Relaxed structures: Fe3Ir

One point defect at a time was put into Fe3Ir: Fe vacancy; Ir vacancy. The perfect cell has 32 atoms. Its lattice was held, and the atoms relaxed.

Fe3Ir (R-3m), spin-polarized, relaxed in r2SCAN:
{"group": "R-3m", "cell": {"a": 8.215, "c": 2.635}, "sites": [["Fe", "9d", 0, 0.5, 0.5], ["Ir", "3b", 0, 0, 0.5]]}

Fe3Ir (R-3m), spin-polarized, relaxed in r2SCAN+rVV10:
{"group": "R-3m", "cell": {"a": 8.194, "c": 2.62}, "sites": [["Fe", "9d", 0, 0.5, 0.5], ["Ir", "3b", 0, 0, 0.5]]}

A neutral Fe vacancy in Fe3Ir (R-3m), 32-atom cell, spin-polarized, relaxed in r2SCAN:
{"group": "C2/m", "cell": {"a": 14.228, "b": 8.215, "c": 8.477, "beta": 124.02}, "sites": [["Fe", "2b", 0, 0.5, 0], ["Fe", "4e", 0.25, 0.25, 0], ["Fe", "4f", 0.25, 0.25, 0.5], ["Fe", "4i", 0.1223, 0, 0.8677], ["Fe", "4i", 0.1243, 0.5, 0.3751], ["Fe", "4i", 0.2479, 0, 0.2521], ["Fe", "8j", 0.0007, 0.2502, 0.2492], ["Fe", "8j", 0.1219, 0.2428, 0.6213], ["Fe", "8j", 0.1248, 0.2489, 0.1241], ["Ir", "2a", 0, 0, 0], ["Ir", "2d", 0, 0.5, 0.5], ["Ir", "4i", 0.1224, 0, 0.3783], ["Ir", "4i", 0.1261, 0.5, 0.8742], ["Ir", "4i", 0.2483, 0.5, 0.2495]]}

A neutral Fe vacancy in Fe3Ir (R-3m), 32-atom cell, spin-polarized, relaxed in PBEsol:
{"group": "C2/m", "cell": {"a": 14.118, "b": 8.151, "c": 8.305, "beta": 124.52}, "sites": [["Fe", "2b", 0, 0.5, 0], ["Fe", "4e", 0.25, 0.25, 0], ["Fe", "4f", 0.25, 0.25, 0.5], ["Fe", "4i", 0.1244, 0.5, 0.3752], ["Fe", "4i", 0.1247, 0, 0.8729], ["Fe", "4i", 0.2483, 0, 0.2544], ["Fe", "8j", 0.0004, 0.2499, 0.7508], ["Fe", "8j", 0.1234, 0.2456, 0.6221], ["Fe", "8j", 0.1248, 0.2498, 0.1257], ["Ir", "2a", 0, 0, 0], ["Ir", "2d", 0, 0.5, 0.5], ["Ir", "4i", 0.1199, 0, 0.3788], ["Ir", "4i", 0.1264, 0.5, 0.8743], ["Ir", "4i", 0.2485, 0.5, 0.2503]]}

A neutral Fe vacancy in Fe3Ir (R-3m), 32-atom cell, spin-polarized, relaxed in r2SCAN+rVV10:
{"group": "C2/m", "cell": {"a": 14.192, "b": 8.194, "c": 8.438, "beta": 124.1}, "sites": [["Fe", "2b", 0, 0.5, 0], ["Fe", "4e", 0.25, 0.25, 0], ["Fe", "4f", 0.25, 0.25, 0.5], ["Fe", "4i", 0.1222, 0, 0.8671], ["Fe", "4i", 0.1243, 0.5, 0.3752], ["Fe", "4i", 0.2479, 0, 0.2522], ["Fe", "8j", 0.0006, 0.2502, 0.2491], ["Fe", "8j", 0.1216, 0.2426, 0.6211], ["Fe", "8j", 0.1249, 0.2488, 0.1241], ["Ir", "2a", 0, 0, 0], ["Ir", "2d", 0, 0.5, 0.5], ["Ir", "4i", 0.1222, 0, 0.3784], ["Ir", "4i", 0.1262, 0.5, 0.8742], ["Ir", "4i", 0.2482, 0.5, 0.2495]]}

A neutral Ir vacancy in Fe3Ir (R-3m), 32-atom cell, spin-polarized, relaxed in r2SCAN:
{"group": "R-3m", "cell": {"a": 8.215, "c": 21.078}, "sites": [["Fe", "9d", 0, 0.5, 0.5], ["Fe", "9e", 0, 0.5, 0], ["Fe", "18h", 0.0005, 0.5003, 0.7494], ["Fe", "18h", 0.0019, 0.5009, 0.375], ["Fe", "18h", 0.0128, 0.5064, 0.128], ["Ir", "3a", 0, 0, 0], ["Ir", "6c", 0, 0, 0.1262], ["Ir", "6c", 0, 0, 0.2517], ["Ir", "6c", 0, 0, 0.38]]}

A neutral Ir vacancy in Fe3Ir (R-3m), 32-atom cell, spin-polarized, relaxed in PBEsol:
{"group": "R-3m", "cell": {"a": 8.151, "c": 20.529}, "sites": [["Fe", "9d", 0, 0.5, 0.5], ["Fe", "9e", 0, 0.5, 0], ["Fe", "18h", 0.0004, 0.5002, 0.1248], ["Fe", "18h", 0.0006, 0.5003, 0.2496], ["Fe", "18h", 0.0111, 0.5056, 0.6267], ["Ir", "3b", 0, 0, 0.5], ["Ir", "6c", 0, 0, 0.1184], ["Ir", "6c", 0, 0, 0.2467], ["Ir", "6c", 0, 0, 0.3729]]}

A neutral Ir vacancy in Fe3Ir (R-3m), 32-atom cell, spin-polarized, relaxed in r2SCAN+rVV10:
{"group": "R-3m", "cell": {"a": 8.194, "c": 20.962}, "sites": [["Fe", "9d", 0, 0.5, 0.5], ["Fe", "9e", 0, 0.5, 0], ["Fe", "18h", 0.0006, 0.5003, 0.7494], ["Fe", "18h", 0.0019, 0.5009, 0.375], ["Fe", "18h", 0.0131, 0.5065, 0.1279], ["Ir", "3a", 0, 0, 0], ["Ir", "6c", 0, 0, 0.1262], ["Ir", "6c", 0, 0, 0.2517], ["Ir", "6c", 0, 0, 0.3801]]}
